Relaxed structures: TaSi2C3

One point defect at a time was put into TaSi2C3: Si vacancy; H interstitial. The perfect cell has 30 atoms. Its lattice was held, and the atoms relaxed.

TaSi2C3 (I-4m2), relaxed in r2SCAN (VASP):
{"group": "I-4m2", "cell": {"a": 3.176, "c": 13.873}, "sites": [["C", "2a", 0, 0, 0], ["C", "4e", 0, 0, 0.3462], ["Si", "4f", 0, 0.5, 0.5778], ["Ta", "2c", 0, 0.5, 0.25]]}

A neutral Si vacancy in TaSi2C3 (I-4m2), 30-atom cell, relaxed in r2SCAN (VASP):
29
Lattice="-6.3519 3.176 0 -3.176 -6.3519 0 4.7639 1.588 6.9367" pbc="T T T"
C -6.393 -3.172 0.011
C -3.135 -0.004 0.011
C 0 0 0.004
C -3.328 -3.174 0.076
C -6.2 -0.002 0.076
Si -3.181 -4.72 1.032
Si -3.163 -1.635 1.049
Si -6.365 -1.541 1.049
Si -6.347 1.544 1.032
Si -3.176 1.588 1.095
C -1.619 -4.73 2.142
C -1.557 -1.622 2.142
C -4.764 -1.588 2.174
C -4.733 1.606 2.177
C -1.619 1.57 2.177
Ta -4.754 -3.171 3.489
Ta -1.588 -3.176 3.498
Ta -4.774 -0.005 3.489
Ta -1.577 -0.029 3.474
Ta 1.577 0.029 3.474
C -3.173 -0.332 4.569
C -3.179 3.508 4.569
C -3.158 -3.237 4.826
C -0.018 -3.115 4.826
C 0 0 4.813
Si -3.186 -1.631 5.876
Si -0.011 -1.56 5.914
Si 0.011 1.56 5.914
Si 3.186 1.631 5.876

A neutral Si vacancy in TaSi2C3 (I-4m2), 30-atom cell, relaxed in PBEsol (GPAW):
29
Lattice="-6.3377 3.1689 0 -3.1689 -6.3377 0 4.7533 1.5844 6.9388" pbc="T T T"
C -6.375 -3.165 0.01
C -3.131 -0.004 0.01
C 0 0 0.005
C -3.307 -3.167 0.069
C -6.2 -0.002 0.069
Si -3.172 -4.716 1.039
Si -6.335 1.547 1.039
Si -3.157 -1.624 1.058
Si -6.35 -1.544 1.058
Si -3.169 1.584 1.094
C -1.611 -4.721 2.15
C -1.558 -1.616 2.15
C -4.753 -1.584 2.179
C -4.729 1.601 2.175
C -1.609 1.568 2.175
Ta -4.741 -3.168 3.488
Ta -1.584 -3.169 3.5
Ta -4.766 -0.001 3.488
Ta -1.571 -0.025 3.473
Ta 1.571 0.025 3.473
C -3.166 -0.296 4.581
C -3.171 3.464 4.581
C -3.152 -3.22 4.82
C -0.017 -3.118 4.82
C 0 0 4.807
Si -3.179 -1.62 5.875
Si -0.013 -1.558 5.907
Si 0.013 1.558 5.907
Si 3.179 1.62 5.875

A neutral H interstitial in TaSi2C3 (I-4m2), 30-atom cell, relaxed in r2SCAN (VASP):
{"group": "I-4", "cell": {"a": 7.102, "c": 13.873}, "sites": [["C", "2a", 0, 0, 0], ["C", "4e", 0, 0, 0.3409], ["C", "8g", 0.0969, 0.2986, 0.5015], ["C", "8g", 0.1022, 0.2976, 0.8435], ["C", "8g", 0.1025, 0.2942, 0.1453], ["H", "2c", 0, 0.5, 0.25], ["Si", "4f", 0, 0.5, 0.0744], ["Si", "8g", 0.0968, 0.7979, 0.9239], ["Si", "8g", 0.1022, 0.8037, 0.5806], ["Ta", "2d", 0, 0.5, 0.75], ["Ta", "8g", 0.0928, 0.7816, 0.2501]]}

A neutral H interstitial in TaSi2C3 (I-4m2), 30-atom cell, relaxed in PBEsol (GPAW):
{"group": "I-4", "cell": {"a": 7.086, "c": 13.878}, "sites": [["C", "2a", 0, 0, 0], ["C", "4e", 0, 0, 0.3405], ["C", "8g", 0.0966, 0.2987, 0.5012], ["C", "8g", 0.1029, 0.2935, 0.1464], ["C", "8g", 0.103, 0.2976, 0.843], ["H", "2c", 0, 0.5, 0.25], ["Si", "4f", 0, 0.5, 0.0755], ["Si", "8g", 0.0959, 0.7974, 0.9237], ["Si", "8g", 0.102, 0.8035, 0.5805], ["Ta", "2d", 0, 0.5, 0.75], ["Ta", "8g", 0.0938, 0.7836, 0.2501]]}
